Orthorhombic ZrNbPt2 from first principles

This crystal was modelled from ZrTiNi2 (Pm; itself made from NiTi by substitution) by replacing Ti by Nb, then replacing Ni by Pt.

VASP relaxed the cell in r2SCAN, with PBE PAW potentials (Zr_sv, Nb_sv, Pt), a 450 eV cutoff, Gaussian smearing of 0.1 eV. A copy was also relaxed with PBEsol (GPAW).

Computing times, on virtual CPUs of a shared Intel Xeon server
Method | k-points | One run
r2SCAN (VASP) | 12×9×7 | not given
r2SCAN (GPAW) | 12×9×7 | 6.1 min on 8 CPUs
PBEsol (GPAW) | 12×9×7 | 1.9 min on 6 CPUs
rSCAN (VASP) | 12×9×7 | not given
One run is the wall time to compute the 4-atom cell from scratch, at fixed geometry with those k-points, plus any analysis of its bands, orbitals and charges, which differs between methods.

The cell's proportions changed by 29% as it relaxed. A machine-learned potential finds that this structure, once disturbed, distorts and gains at least 29 meV per atom. The Fermi velocity is from interpolated bands, which at times puts it 10 to 20% too low. The density of states is a broadened average over interpolated bands, and can be 20% or more from the value at the Fermi level itself.

The crystal is orthorhombic (Amm2). Its primitive cell in fractional coordinates:
a, b, c = 2.893, 4.666, 5.408 Å; α, β, γ = 90°, 105.51°, 90°
Nb 0.3531 0 0.2062
Pt 0.9095 0.5 0.319
Pt 0.0895 0 0.6789
Zr 0.6479 0.5 0.7958

Property | r2SCAN | PBEsol
Formation energy (eV/atom) | −0.839 | −0.759
Volume per atom (Å³) | 17.59 | 17.16
Density of states at E_F (states/eV per atom) | 0.53 | 0.57
Mean Fermi velocity (10⁵ m/s) | 4.0 | 3.9

It has no band gap in r2SCAN, and the states at the Fermi level are mainly Nb d, Pt d and Zr d. BLYP in the program VASP has no result, as its relaxation didn't settle in 14 steps. The machine-learned potential PET-OMat-S has no result, as it relaxes the crystal to another structure.